Crystal record: NbW2S8 (P-3m1)

NbW2S8 was modelled from HfW2O8 (P-3m1) by replacing O by S, then replacing Hf by Sn, then replacing Sn by Nb.

rev-vdW-DF2: plane-wave DFT (VASP), gave the structure
HSE06+D3(BJ): hybrid DFT (VASP), at the rev-vdW-DF2 geometry
r2SCAN+D3(BJ): meta-GGA DFT (GPAW), relaxed for itself

Computing times, on virtual CPUs of a shared Intel Xeon server
Method | k-points | One run
rev-vdW-DF2 (VASP) | 5×5×5 | not given
r2SCAN+D3(BJ) (GPAW) | 5×5×5 | 5.8 min on 8 CPUs
MS1 (VASP) | 5×5×5 | not given
HSE06+D3(BJ) (VASP) | 6×6×6 | not given
PBEsol+DMFT (w2dynamics) | 6×6×6 | not given
One run is the wall time to compute the 11-atom cell from scratch, at fixed geometry with those k-points, plus any analysis of its bands, orbitals and charges, which differs between methods. HSE06+D3(BJ) (VASP) takes its exact exchange from every second k-point along each axis. DMFT's k-points and times are for primitive cells, which can have fewer atoms, and one run covers its bands and all the iterations of its loop.

A machine-learned potential finds that this structure, once disturbed, distorts and gains at least 86 meV per atom. The formation energy's elemental references include the S8 molecule. HSE06+D3(BJ) tends to make a metal's bands too wide and its moments too large, so a GGA is often nearer to measurement. The density of states is a broadened average over interpolated bands, and can be 20% or more from the value at the Fermi level itself.

data_NbW2S8
_symmetry_space_group_name_H-M 'P-3m1'
_symmetry_Int_Tables_number 164
_cell_length_a 7.144
_cell_length_b 7.144
_cell_length_c 5.929
_cell_angle_alpha 90
_cell_angle_beta 90
_cell_angle_gamma 120
loop_
_atom_site_label
_atom_site_fract_x
_atom_site_fract_y
_atom_site_fract_z
S1 0.6667 0.3333 0.3015
S2 0.1602 0.3205 0.2378
Nb1 0 0 0
W1 0.3333 0.6667 0.3374

Formation energy (eV/atom): rev-vdW-DF2 gives −0.423, r2SCAN+D3(BJ) gives −0.514
Volume per atom (Å³): rev-vdW-DF2 gives 23.82, r2SCAN+D3(BJ) gives 24.15
Density of states within 0.4 eV of E_F (states/eV per atom): rev-vdW-DF2 gives 0.37, HSE06+D3(BJ) gives 0.25, r2SCAN+D3(BJ) gives 0.33

It has no band gap in rev-vdW-DF2, and the states at the Fermi level are mainly Nb d, W d and S p. It has none in HSE06+D3(BJ) either. Local-orbital vdW-DF2 in the program SIESTA disagrees on the volume per atom, giving 27.51 Å³. Dynamical mean-field theory (PBEsol+DMFT in w2dynamics; U = 3 eV and J = 0.48 eV on Nb d; a static U of 3 eV on S p) describes the paramagnet at 600 K. Such results depend on U and J, and some true Mott insulators stay metals. The paramagnet is a Fermi liquid. It has a mass enhancement of 1.2 and no large unscreened d moment.